Computed properties of HfIrSn (Pnma)

HfIrSn was built from HfIrSn (P-62m) by relaxing it anew from a structure of space group Pnma.

We optimised the atoms and lattice with plane-wave r2SCAN in VASP, keeping the symmetry. We then ran the hybrid HSE06 (VASP) on the result. For comparison we relaxed it with PBEsol (Quantum ESPRESSO) and the machine-learned potential PET-OMat-S.

Computing times, on virtual CPUs of a shared AMD EPYC server
Method | k-points | One run
r2SCAN (VASP) | 5×7×4 | not given
r2SCAN (GPAW) | 5×7×4 | 24 min on 8 CPUs
PBEsol (Quantum ESPRESSO) | 5×7×4 | not given
LAK (VASP) | 5×7×4 | not given
mBEEF (VASP) | 5×7×4 | not given
HSE06 (VASP) | 6×8×4 | not given
PET-OMat-S | n/a | under 1 s on 1 CPU
One run is the wall time to compute the 12-atom cell from scratch, at fixed geometry with those k-points, plus any analysis of its bands, orbitals and charges, which differs between methods. HSE06 (VASP) takes its exact exchange from every second k-point along each axis.

HSE06 tends to make a metal's bands too wide and its moments too large, so a GGA is often nearer to measurement. The density of states is a broadened average over interpolated bands, and can be 20% or more from the value at the Fermi level itself.

The crystal is orthorhombic (Pnma). Its primitive cell in extended XYZ format, in Å:
12
Lattice="6.9011 0 0 0 4.2511 0 0 0 7.9011" pbc="T T T"
Sn 5.069 1.063 3.225
Sn 1.832 3.188 4.677
Sn 5.283 3.188 7.175
Sn 1.619 1.063 0.726
Hf 3.596 1.063 5.766
Hf 3.305 3.188 2.135
Hf 6.756 3.188 1.816
Hf 0.145 1.063 6.085
Ir 4.302 1.063 0.642
Ir 2.599 3.188 7.259
Ir 6.05 3.188 4.593
Ir 0.852 1.063 3.308

At 0 K, PET-OMat-S finds no imaginary vibration in a supercell of 48 atoms. In r2SCAN another structure, of space group F-43m, lies 232 meV/atom lower.

Formation energy (eV/atom): r2SCAN gives −0.587, PBEsol gives −0.553, PET-OMat-S gives −0.517
Volume per atom (Å³): r2SCAN gives 19.32, PBEsol gives 18.87, PET-OMat-S gives 19.77
Bulk modulus (GPa): PET-OMat-S gives 112
Density of states within 0.4 eV of E_F (states/eV per atom): r2SCAN gives 0.44, HSE06 gives 0.36, PBEsol gives 0.47

It has no band gap in r2SCAN, and the states at the Fermi level are mainly Ir d and Hf d. It has none in HSE06 either.